Relaxed structures: TaMoAuAl5

Biaxial strain was applied to TaMoAuAl5 in the (100) plane. Positive strain is tensile. Indices refer to the conventional cell of the ordered crystal (Pmm2). On the tetragonal axes of the simpler crystal in which Al and Au aren't told apart, (100) is of the type {100}. The atoms and the rest of the lattice relaxed, so that the only stress is the imposed one.

TaMoAuAl5 (Pmm2), relaxed in AM05 (VASP):
{"group": "Pmm2", "cell": {"a": 3.714, "b": 3.801, "c": 8.708}, "sites": [["Al", "1a", 0, 0, 0.5122], ["Al", "1b", 0, 0.5, 0.245], ["Al", "1c", 0.5, 0, 0.2465], ["Al", "1c", 0.5, 0, 0.7537], ["Al", "1d", 0.5, 0.5, 0.987], ["Au", "1b", 0, 0.5, 0.7526], ["Mo", "1a", 0, 0, 0.0134], ["Ta", "1d", 0.5, 0.5, 0.4895]]}

TaMoAuAl5 (Pmm2), -0.5% biaxial strain in the (100) plane, relaxed in r2SCAN (our DFT code):
{"group": "Pmm2", "cell": {"a": 3.741, "b": 3.791, "c": 8.711}, "sites": [["Al", "1a", 0, 0, 0.5124], ["Al", "1b", 0, 0.5, 0.2452], ["Al", "1c", 0.5, 0, 0.2463], ["Al", "1c", 0.5, 0, 0.7532], ["Al", "1d", 0.5, 0.5, 0.9873], ["Au", "1b", 0, 0.5, 0.7525], ["Mo", "1a", 0, 0, 0.0142], ["Ta", "1d", 0.5, 0.5, 0.489]]}

TaMoAuAl5 (Pmm2), -0.5% biaxial strain in the (100) plane, relaxed in PBEsol (our DFT code):
{"group": "Pmm2", "cell": {"a": 3.734, "b": 3.782, "c": 8.686}, "sites": [["Al", "1a", 0, 0, 0.5127], ["Al", "1b", 0, 0.5, 0.2454], ["Al", "1c", 0.5, 0, 0.2464], ["Al", "1c", 0.5, 0, 0.7529], ["Al", "1d", 0.5, 0.5, 0.9869], ["Au", "1b", 0, 0.5, 0.7526], ["Mo", "1a", 0, 0, 0.0138], ["Ta", "1d", 0.5, 0.5, 0.4893]]}

TaMoAuAl5 (Pmm2), -0.5% biaxial strain in the (100) plane, relaxed in HSE06 (our DFT code):
{"group": "Pmm2", "cell": {"a": 3.734, "b": 3.777, "c": 8.755}, "sites": [["Al", "1a", 0, 0, 0.5134], ["Al", "1b", 0, 0.5, 0.2446], ["Al", "1c", 0.5, 0, 0.2454], ["Al", "1c", 0.5, 0, 0.7534], ["Al", "1d", 0.5, 0.5, 0.9856], ["Au", "1b", 0, 0.5, 0.7531], ["Mo", "1a", 0, 0, 0.0158], ["Ta", "1d", 0.5, 0.5, 0.4888]]}

TaMoAuAl5 (Pmm2), +0.5% biaxial strain in the (100) plane, relaxed in r2SCAN (our DFT code):
{"group": "Pmm2", "cell": {"a": 3.706, "b": 3.829, "c": 8.799}, "sites": [["Al", "1a", 0, 0, 0.5123], ["Al", "1b", 0, 0.5, 0.2445], ["Al", "1c", 0.5, 0, 0.2465], ["Al", "1c", 0.5, 0, 0.7544], ["Al", "1d", 0.5, 0.5, 0.9865], ["Au", "1b", 0, 0.5, 0.7527], ["Mo", "1a", 0, 0, 0.0146], ["Ta", "1d", 0.5, 0.5, 0.4885]]}

TaMoAuAl5 (Pmm2), +0.5% biaxial strain in the (100) plane, relaxed in PBEsol (our DFT code):
{"group": "Pmm2", "cell": {"a": 3.698, "b": 3.82, "c": 8.773}, "sites": [["Al", "1a", 0, 0, 0.5126], ["Al", "1b", 0, 0.5, 0.2446], ["Al", "1c", 0.5, 0, 0.2465], ["Al", "1c", 0.5, 0, 0.7542], ["Al", "1d", 0.5, 0.5, 0.9862], ["Au", "1b", 0, 0.5, 0.7528], ["Mo", "1a", 0, 0, 0.0142], ["Ta", "1d", 0.5, 0.5, 0.4888]]}

TaMoAuAl5 (Pmm2), +0.5% biaxial strain in the (100) plane, relaxed in HSE06 (our DFT code):
{"group": "Pmm2", "cell": {"a": 3.697, "b": 3.815, "c": 8.843}, "sites": [["Al", "1a", 0, 0, 0.5131], ["Al", "1b", 0, 0.5, 0.2438], ["Al", "1c", 0.5, 0, 0.2454], ["Al", "1c", 0.5, 0, 0.7547], ["Al", "1d", 0.5, 0.5, 0.985], ["Au", "1b", 0, 0.5, 0.7533], ["Mo", "1a", 0, 0, 0.0163], ["Ta", "1d", 0.5, 0.5, 0.4883]]}

TaMoAuAl5 (Pmm2), +1% biaxial strain in the (100) plane, relaxed in r2SCAN (our DFT code):
{"group": "Pmm2", "cell": {"a": 3.688, "b": 3.848, "c": 8.843}, "sites": [["Al", "1a", 0, 0, 0.5122], ["Al", "1b", 0, 0.5, 0.244], ["Al", "1c", 0.5, 0, 0.2465], ["Al", "1c", 0.5, 0, 0.7551], ["Al", "1d", 0.5, 0.5, 0.9862], ["Au", "1b", 0, 0.5, 0.7528], ["Mo", "1a", 0, 0, 0.0149], ["Ta", "1d", 0.5, 0.5, 0.4883]]}

TaMoAuAl5 (Pmm2), +1% biaxial strain in the (100) plane, relaxed in PBEsol (our DFT code):
{"group": "Pmm2", "cell": {"a": 3.679, "b": 3.839, "c": 8.817}, "sites": [["Al", "1a", 0, 0, 0.5125], ["Al", "1b", 0, 0.5, 0.2442], ["Al", "1c", 0.5, 0, 0.2466], ["Al", "1c", 0.5, 0, 0.755], ["Al", "1d", 0.5, 0.5, 0.9859], ["Au", "1b", 0, 0.5, 0.7528], ["Mo", "1a", 0, 0, 0.0144], ["Ta", "1d", 0.5, 0.5, 0.4886]]}

TaMoAuAl5 (Pmm2), +1% biaxial strain in the (100) plane, relaxed in AM05 (VASP):
{"group": "Pmm2", "cell": {"a": 3.677, "b": 3.839, "c": 8.795}, "sites": [["Al", "1a", 0, 0, 0.5121], ["Al", "1b", 0, 0.5, 0.2443], ["Al", "1c", 0.5, 0, 0.2467], ["Al", "1c", 0.5, 0, 0.755], ["Al", "1d", 0.5, 0.5, 0.9864], ["Au", "1b", 0, 0.5, 0.7527], ["Mo", "1a", 0, 0, 0.0138], ["Ta", "1d", 0.5, 0.5, 0.489]]}

TaMoAuAl5 (Pmm2), +1% biaxial strain in the (100) plane, relaxed in HSE06 (our DFT code):
{"group": "Pmm2", "cell": {"a": 3.68, "b": 3.834, "c": 8.887}, "sites": [["Al", "1a", 0, 0, 0.513], ["Al", "1b", 0, 0.5, 0.2434], ["Al", "1c", 0.5, 0, 0.2454], ["Al", "1c", 0.5, 0, 0.7554], ["Al", "1d", 0.5, 0.5, 0.9849], ["Au", "1b", 0, 0.5, 0.7534], ["Mo", "1a", 0, 0, 0.0165], ["Ta", "1d", 0.5, 0.5, 0.4881]]}

TaMoAuAl5 (Pmm2), +1% biaxial strain in the (100) plane, other dimensions held, relaxed in r2SCAN (our DFT code):
{"group": "Pmm2", "cell": {"a": 3.724, "b": 3.848, "c": 8.843}, "sites": [["Al", "1a", 0, 0, 0.5127], ["Al", "1b", 0, 0.5, 0.2444], ["Al", "1c", 0.5, 0, 0.2463], ["Al", "1c", 0.5, 0, 0.7545], ["Al", "1d", 0.5, 0.5, 0.9859], ["Au", "1b", 0, 0.5, 0.7527], ["Mo", "1a", 0, 0, 0.0148], ["Ta", "1d", 0.5, 0.5, 0.4885]]}

TaMoAuAl5 (Pmm2), +1% biaxial strain in the (100) plane, other dimensions held, relaxed in PBEsol (our DFT code):
{"group": "Pmm2", "cell": {"a": 3.716, "b": 3.839, "c": 8.817}, "sites": [["Al", "1a", 0, 0, 0.513], ["Al", "1b", 0, 0.5, 0.2446], ["Al", "1c", 0.5, 0, 0.2464], ["Al", "1c", 0.5, 0, 0.7543], ["Al", "1d", 0.5, 0.5, 0.9856], ["Au", "1b", 0, 0.5, 0.7528], ["Mo", "1a", 0, 0, 0.0144], ["Ta", "1d", 0.5, 0.5, 0.4888]]}

TaMoAuAl5 (Pmm2), +1% biaxial strain in the (100) plane, other dimensions held, relaxed in HSE06 (our DFT code):
{"group": "Pmm2", "cell": {"a": 3.716, "b": 3.834, "c": 8.887}, "sites": [["Al", "1a", 0, 0, 0.5134], ["Al", "1b", 0, 0.5, 0.2437], ["Al", "1c", 0.5, 0, 0.2453], ["Al", "1c", 0.5, 0, 0.7547], ["Al", "1d", 0.5, 0.5, 0.9846], ["Au", "1b", 0, 0.5, 0.7534], ["Mo", "1a", 0, 0, 0.0165], ["Ta", "1d", 0.5, 0.5, 0.4884]]}
